Relaxed structures: Ca2Pd3AuGa4

One point defect at a time was put into Ca2Pd3AuGa4: Au-on-Ca antisite; Pd-on-Ga antisite (site 3 of 3); Pd vacancy (4-fold site). The perfect cell has 30 atoms. Its lattice was held, and the atoms relaxed.

Ca2Pd3AuGa4 (P-4m2), relaxed in r2SCAN:
{"group": "P-4m2", "cell": {"a": 4.211, "c": 10.771}, "sites": [["Au", "1b", 0.5, 0.5, 0], ["Ca", "2g", 0, 0.5, 0.2531], ["Ga", "1c", 0.5, 0.5, 0.5], ["Ga", "1d", 0, 0, 0.5], ["Ga", "2g", 0, 0.5, 0.8647], ["Pd", "1a", 0, 0, 0], ["Pd", "2g", 0, 0.5, 0.6338]]}

Ca2Pd3AuGa4 (P-4m2), relaxed in PBEsol:
{"group": "P-4m2", "cell": {"a": 4.141, "c": 10.895}, "sites": [["Au", "1b", 0.5, 0.5, 0], ["Ca", "2g", 0, 0.5, 0.2543], ["Ga", "1c", 0.5, 0.5, 0.5], ["Ga", "1d", 0, 0, 0.5], ["Ga", "2g", 0, 0.5, 0.8627], ["Pd", "1a", 0, 0, 0], ["Pd", "2g", 0, 0.5, 0.6357]]}

A neutral Au-on-Ca antisite in Ca2Pd3AuGa4 (P-4m2), 30-atom cell, relaxed in r2SCAN:
30
Lattice="4.2105 -4.2105 0 -4.2105 -8.4211 0 0 0 -10.7709" pbc="T T T"
Pd 0.031 -4.223 -10.751
Au 2.081 -2.132 -10.75
Pd 0.017 -8.452 -10.736
Au 2.073 -6.275 -10.707
Pd -0.002 -12.581 -10.617
Ga -2.042 -8.437 -9.317
Ga -2.073 -4.221 -9.337
Ga 2.111 -4.175 -9.192
Au 0.682 -10.529 -8.426
Ca 0.022 -6.296 -7.992
Ca -0.032 -2.105 -8.049
Pd 1.968 -8.55 -6.864
Pd -2.215 -8.302 -6.868
Pd 2.1 -4.184 -6.724
Ga -2.16 -10.42 -5.437
Ga -0.122 -8.499 -5.399
Ga 2.139 -6.405 -5.45
Ga -0.094 -4.167 -5.434
Ga -2.226 -6.328 -5.293
Ga 4.195 -4.222 -5.33
Pd 0.003 -6.317 -4.056
Pd -0.127 -10.555 -3.905
Pd -0.024 -2.121 -3.877
Ca 2.064 -4.21 -2.775
Ca -2.12 -8.405 -2.676
Ca -2.126 -4.257 -2.736
Ga 0.081 -6.35 -1.538
Ga -0.042 -10.556 -1.443
Ga -0.043 -2.051 -1.384
Au -2.037 -6.313 -0.195

A neutral Au-on-Ca antisite in Ca2Pd3AuGa4 (P-4m2), 30-atom cell, relaxed in PBEsol:
30
Lattice="4.1409 -4.1409 0 -4.1403 -8.2812 0 0 0 -10.8955" pbc="T T T"
Pd 0.048 -8.34 -10.88
Pd -4.07 -8.289 -10.792
Au 2.111 -6.172 -10.763
Pd 0.049 -4.136 -10.844
Ga -2.056 -4.215 -9.409
Ga -1.933 -8.422 -9.349
Ga 2.171 -4.038 -9.275
Au 0.255 -10.392 -8.611
Ca 0.065 -6.201 -8.15
Ca -0.041 -2.107 -8.086
Pd 1.898 -8.523 -6.976
Pd -2.332 -7.976 -6.988
Pd 2.128 -4.073 -6.827
Ga -2.122 -10.164 -5.552
Ga 2.041 -6.326 -5.574
Ga -0.176 -8.268 -5.546
Ga -0.072 -4.174 -5.529
Ga -0.035 -12.37 -5.309
Ga -2.114 -6.186 -5.255
Pd -0.12 -10.253 -3.955
Pd 0.062 -6.224 -3.965
Pd -0.067 -2.114 -3.995
Ca 2.047 -4.104 -2.824
Ca -2.071 -8.268 -2.697
Ca -2.062 -4.189 -2.726
Ga 0.022 -10.41 -1.503
Ga 0.108 -6.225 -1.467
Ga -0.04 -2.035 -1.489
Au -1.998 -6.281 -0.073
Au 2.078 -2.125 -0.074

A neutral Pd-on-Ga antisite (site 3 of 3) in Ca2Pd3AuGa4 (P-4m2), 30-atom cell, relaxed in r2SCAN:
30
Lattice="4.2105 -4.2105 0 -4.2105 -8.4211 0 0 0 -10.7709" pbc="T T T"
Au -1.995 -10.481 -10.733
Pd -0.053 -8.473 -10.723
Pd -4.157 -8.369 -10.723
Au -2.216 -6.361 -10.733
Au 2.105 -6.316 -10.74
Pd 0 -4.211 -10.727
Ga 2.057 -8.456 -9.34
Ga 2.153 -4.175 -9.34
Ga -2.105 -8.421 -9.203
Ca 0.016 -6.288 -8.14
Ca -0.016 -2.133 -8.14
Ca 0 -10.526 -7.919
Pd 2.043 -4.279 -6.87
Pd -2.043 -4.142 -6.87
Pd -2.105 -8.421 -6.708
Ga 0.077 -8.217 -5.419
Ga -1.904 -6.235 -5.422
Ga 1.904 -2.186 -5.422
Ga -0.077 -0.204 -5.419
Ga 2.105 -6.316 -5.335
Ga 0 -4.211 -5.343
Pd 0 -10.526 -4.473
Pd 0.071 -6.236 -3.779
Pd -0.071 -2.185 -3.779
Ca -2.105 -8.421 -2.782
Ca 2.016 -8.499 -2.646
Ca 2.195 -4.133 -2.646
Pd 0 -10.526 -1.859
Ga -0.055 -6.346 -1.322
Ga 0.055 -2.075 -1.322

A neutral Pd-on-Ga antisite (site 3 of 3) in Ca2Pd3AuGa4 (P-4m2), 30-atom cell, relaxed in PBEsol:
30
Lattice="4.1409 -4.1409 0 -4.1403 -8.2812 0 0 0 -10.8955" pbc="T T T"
Au -1.979 -10.321 -10.872
Pd -0.038 -8.317 -10.864
Pd -4.102 -8.246 -10.864
Au -2.161 -6.242 -10.872
Au 2.071 -6.211 -10.849
Pd 0 -4.141 -10.836
Ga 2.023 -8.317 -9.413
Ga 2.118 -4.105 -9.413
Ga -2.07 -8.281 -9.331
Ca 0.011 -6.189 -8.209
Ca -0.01 -2.093 -8.209
Ca 0.001 -10.352 -8.016
Pd 2.015 -4.206 -6.952
Pd -2.014 -4.075 -6.952
Pd -2.07 -8.281 -6.851
Ga 0.054 -8.111 -5.486
Ga -1.903 -6.152 -5.488
Ga 1.903 -2.13 -5.488
Ga -0.054 -0.17 -5.486
Ga 2.071 -6.211 -5.393
Ga 0 -4.141 -5.406
Pd 0.001 -10.352 -4.421
Pd 0.057 -6.145 -3.838
Pd -0.057 -2.137 -3.838
Ca -2.07 -8.281 -2.781
Ca 1.986 -8.355 -2.688
Ca 2.156 -4.067 -2.688
Pd 0.001 -10.352 -1.843
Ga -0.033 -6.219 -1.384
Ga 0.033 -2.063 -1.384

A neutral Pd vacancy (4-fold site) in Ca2Pd3AuGa4 (P-4m2), 30-atom cell, relaxed in r2SCAN:
{"group": "C222", "cell": {"a": 5.955, "b": 17.864, "c": 10.771}, "sites": [["Au", "2b", 0, 0.5, 0], ["Au", "4g", 0, 0.1738, 0], ["Ca", "4k", 0.25, 0.25, 0.2638], ["Ca", "8l", 0.2446, 0.4164, 0.7531], ["Ga", "2c", 0, 0.5, 0.5], ["Ga", "2d", 0, 0, 0.5], ["Ga", "4h", 0, 0.159, 0.5], ["Ga", "4h", 0, 0.3423, 0.5], ["Ga", "4k", 0.25, 0.25, 0.8538], ["Ga", "8l", 0.2376, 0.0839, 0.1242], ["Pd", "4g", 0, 0.3337, 0], ["Pd", "4k", 0.25, 0.25, 0.619], ["Pd", "8l", 0.2468, 0.0789, 0.3556]]}

A neutral Pd vacancy (4-fold site) in Ca2Pd3AuGa4 (P-4m2), 30-atom cell, relaxed in PBEsol:
{"group": "C222", "cell": {"a": 5.856, "b": 17.567, "c": 10.895}, "sites": [["Au", "2b", 0, 0.5, 0], ["Au", "4g", 0, 0.1722, 0], ["Ca", "4k", 0.25, 0.25, 0.2604], ["Ca", "8l", 0.2418, 0.4159, 0.7491], ["Ga", "2c", 0, 0.5, 0.5], ["Ga", "2d", 0, 0, 0.5], ["Ga", "4h", 0, 0.1623, 0.5], ["Ga", "4h", 0, 0.3391, 0.5], ["Ga", "4k", 0.25, 0.25, 0.8567], ["Ga", "8l", 0.2357, 0.0824, 0.1283], ["Pd", "4g", 0, 0.3352, 0], ["Pd", "4k", 0.25, 0.25, 0.6273], ["Pd", "8l", 0.2458, 0.0804, 0.3567]]}
